Relaxed structures: W2MoReS8

Shear strain was applied to W2MoReS8 between [1-100] and [0001]. The strain is the decrease of the right angle between them, in hundredths of a radian. Only the atoms relaxed in the strained cells.

W2MoReS8 (P-6m2), +1.5% shear strain between [1-100] and [0001], relaxed in PBE+D3(BJ) (VASP):
{"group": "Cm", "cell": {"a": 5.457, "b": 3.15, "c": 24.087, "beta": 90.86}, "sites": [["Mo", "2a", 0.334, 0, 0.5], ["Re", "2a", 0.3337, 0, 0], ["S", "2a", 0.1631, 0.5, 0.9352], ["S", "2a", 0.1633, 0.5, 0.435], ["S", "2a", 0.171, 0.5, 0.0647], ["S", "2a", 0.1713, 0.5, 0.565], ["S", "2a", 0.3277, 0, 0.6856], ["S", "2a", 0.3298, 0, 0.1834], ["S", "2a", 0.3359, 0, 0.8166], ["S", "2a", 0.3379, 0, 0.3144], ["W", "2a", 0.1651, 0.5, 0.7511], ["W", "2a", 0.1672, 0.5, 0.2489]]}

W2MoReS8 (P-6m2), +3% shear strain between [1-100] and [0001], relaxed in PBE+D3(BJ) (VASP):
{"group": "Cm", "cell": {"a": 5.457, "b": 3.15, "c": 24.089, "beta": 91.72}, "sites": [["Mo", "2a", 0.3377, 0, 0.4999], ["Re", "2a", 0.3343, 0, 0], ["S", "2a", 0.1596, 0.5, 0.9353], ["S", "2a", 0.163, 0.5, 0.4349], ["S", "2a", 0.1756, 0.5, 0.0647], ["S", "2a", 0.1791, 0.5, 0.5649], ["S", "2a", 0.3186, 0, 0.6857], ["S", "2a", 0.3264, 0, 0.1834], ["S", "2a", 0.3349, 0, 0.8167], ["S", "2a", 0.3427, 0, 0.3143], ["W", "2a", 0.1601, 0.5, 0.7512], ["W", "2a", 0.1679, 0.5, 0.2489]]}

W2MoReS8 (P-6m2), +4.5% shear strain between [1-100] and [0001], relaxed in PBE+D3(BJ) (VASP):
{"group": "Cm", "cell": {"a": 5.458, "b": 3.15, "c": 24.092, "beta": 92.58}, "sites": [["Mo", "2a", 0.3448, 0, 0.4997], ["Re", "2a", 0.3365, 0, 0.9999], ["S", "2a", 0.1578, 0.5, 0.9352], ["S", "2a", 0.166, 0.5, 0.4347], ["S", "2a", 0.182, 0.5, 0.0646], ["S", "2a", 0.1904, 0.5, 0.5646], ["S", "2a", 0.3068, 0, 0.686], ["S", "2a", 0.3203, 0, 0.1834], ["S", "2a", 0.3316, 0, 0.817], ["S", "2a", 0.345, 0, 0.3144], ["W", "2a", 0.1526, 0.5, 0.7515], ["W", "2a", 0.166, 0.5, 0.249]]}
